Computed properties of La3ScAl5Ga6 (F222)

La3ScAl5Ga6 was modelled from LaSc2Ga2 (I4/mmm) by replacing 83.3% of the Sc by Y in an ordered pattern, then replacing Y by Al.

How was it computed?
PBEsol: plane-wave DFT (VASP), gave the structure
MACE-MPA-0: machine-learned potential, relaxed for itself

Computing times, on virtual CPUs of a shared Intel Xeon server
Method | k-points | One run
PBEsol (VASP) | 5×5×5 | 2.5 min on 6 CPUs
r2SCAN (VASP) | 5×5×5 | 5.3 min on 4 CPUs
MACE-MPA-0 | n/a | under 1 s on 1 CPU
One run is the wall time to compute the 15-atom cell from scratch, at fixed geometry with those k-points, plus any analysis of its bands, orbitals and charges, which differs between methods.

The density of states is a broadened average over interpolated bands, and can be 20% or more from the value at the Fermi level itself.

Where are the atoms?
Orthorhombic, F222 (No. 22), with a = 6.030 Å, b = 11.143 Å, c = 18.216 Å
Al 8h (1/4, 1/4, 0.5845), 4c (1/4, 1/4, 1/4), 8h (1/4, 1/4, 0.0824)
Sc 4d (1/4, 1/4, 3/4)
Ga 8f (0, 0.3860, 0), 16k (0.004, 0.1112, 0.1651)
La 4a (0, 0, 0), 8g (0, 0, 0.3367)

What does the calculation predict?
Formation energy (eV/atom): PBEsol gives −0.542, MACE-MPA-0 gives −0.531
Volume per atom (Å³): PBEsol gives 20.40, MACE-MPA-0 gives 20.97
Bulk modulus (GPa): MACE-MPA-0 gives 76
Density of states within 0.4 eV of E_F (states/eV per atom): PBEsol gives 0.47

It has no band gap in PBEsol.

What is known of its stability?
At 0 K, MACE-MPA-0 finds no imaginary vibration in a supercell of 60 atoms.